Relaxed structures: InP

In InP, one In atom in 16 was replaced by W or Pt. All runs used one cell of 32 atoms, in which the atoms and the lattice relaxed.

W substituting for In in InP (Fm-3m), 1 in 16, relaxed in r2SCAN:
{"group": "R3m", "cell": {"a": 15.542, "c": 9.489}, "sites": [["In", "9b", 0.0012, 0.5006, 0.9976], ["In", "9b", 0.0838, 0.1676, 0.6687], ["In", "9b", 0.1634, 0.0817, 0.333], ["In", "18c", 0.0015, 0.2522, 0.0096], ["P", "3a", 0, 0, 0.5214], ["P", "9b", 0.0068, 0.5034, 0.4994], ["P", "9b", 0.0721, 0.1443, 0.1492], ["P", "9b", 0.1607, 0.0804, 0.8549], ["P", "18c", 0.0853, 0.4186, 0.1629], ["W", "3a", 0, 0, 0.9571]]}

W substituting for In in InP (Fm-3m), 1 in 16, relaxed in PBEsol:
{"group": "R3m", "cell": {"a": 15.483, "c": 9.358}, "sites": [["In", "9b", 0.0829, 0.1659, 0.6751], ["In", "9b", 0.1622, 0.0811, 0.3318], ["In", "9b", 0.1687, 0.3374, 0.333], ["In", "18c", 0.0011, 0.2533, 0.0131], ["P", "3a", 0, 0, 0.5189], ["P", "9b", 0.0059, 0.5029, 0.5047], ["P", "9b", 0.0681, 0.1361, 0.1358], ["P", "9b", 0.1667, 0.0834, 0.8553], ["P", "18c", 0.0015, 0.2472, 0.496], ["W", "3a", 0, 0, 0.9413]]}

Pt substituting for In in InP (Fm-3m), 1 in 16, relaxed in r2SCAN:
{"group": "Im-3m", "cell": {"a": 10.939}, "sites": [["In", "6b", 0, 0, 0.5], ["In", "24h", 0, 0.2487, 0.2487], ["P", "8c", 0.25, 0.25, 0.25], ["P", "12d", 0, 0.25, 0.5], ["P", "12e", 0, 0, 0.2254], ["Pt", "2a", 0, 0, 0]]}

Pt substituting for In in InP (Fm-3m), 1 in 16, relaxed in PBEsol:
{"group": "Im-3m", "cell": {"a": 10.869}, "sites": [["In", "6b", 0, 0, 0.5], ["In", "24h", 0, 0.249, 0.249], ["P", "8c", 0.25, 0.25, 0.25], ["P", "12d", 0, 0.25, 0.5], ["P", "12e", 0, 0, 0.2244], ["Pt", "2a", 0, 0, 0]]}
